Monoclinic CuAgSn2N2O2 from first principles

This crystal was modelled from CuGeNO (Pmc21) by replacing 50% of the Cu by Ag in an ordered pattern, then replacing Ge by Sn.

r2SCAN: meta-GGA DFT (our DFT code), gave the structure
HSE06: hybrid DFT (our DFT code), relaxed for itself
PBEsol: plane-wave DFT (our DFT code), relaxed for itself
MACE-MPA-0: machine-learned potential, relaxed for itself

Computing times, on virtual CPUs of a shared AMD EPYC server
Method | k-points | One run
r2SCAN (our DFT code) | 12×5×7 | 2.4 min on 1 CPU
PBEsol (our DFT code) | 12×5×7 | 82 s on 1 CPU
r2SCAN (our DFT code, second run) | 12×5×7 | 1.7 min on 1 CPU
TASK (VASP) | 12×5×7 | not given
HSE06 (our DFT code) | 11×5×7 | 87 s on 8 CPUs
MACE-MPA-0 | n/a | under 1 s on 1 CPU
One run is the wall time to compute the 8-atom cell from scratch, at fixed geometry with those k-points, plus any analysis of its bands, orbitals and charges, which differs between methods.

The density of states is a broadened average over interpolated bands, and can be 20% or more from the value at the Fermi level itself.

The crystal is monoclinic (Pm). Its primitive cell in POSCAR format:
CuAgSn2N2O2
1.0
3.4291 0 0
0 7.2968 -0.2742
0 -0.211 5.4394
N O Ag Cu Sn
2 2 1 1 2
Direct
0 0.1992 0.6974
0 0.8011 0.2355
0.5 0.409 0.2932
0.5 0.5868 0.8114
0 0.0143 0.9803
0 0.9935 0.4749
0.5 0.3422 0.6376
0.5 0.6539 0.1689

At 0 K, r2SCAN finds no imaginary vibration at the zone centre.

Property | r2SCAN | HSE06 | PBEsol | MACE-MPA-0
Band gap (eV) | 0.21 | 1.24 | 0.00 | n/a
Formation energy (eV/atom) | −0.358 | −0.287 | −0.302 | −0.380
Volume per atom (Å³) | 16.99 | 17.51 | 16.81 | 18.03
Bulk modulus (GPa) | n/a | n/a | n/a | 46
Density of states at E_F (states/eV per atom) | n/a | n/a | 0.06 | n/a
Highest phonon at Γ (cm⁻¹) | 779 | n/a | 743 | 712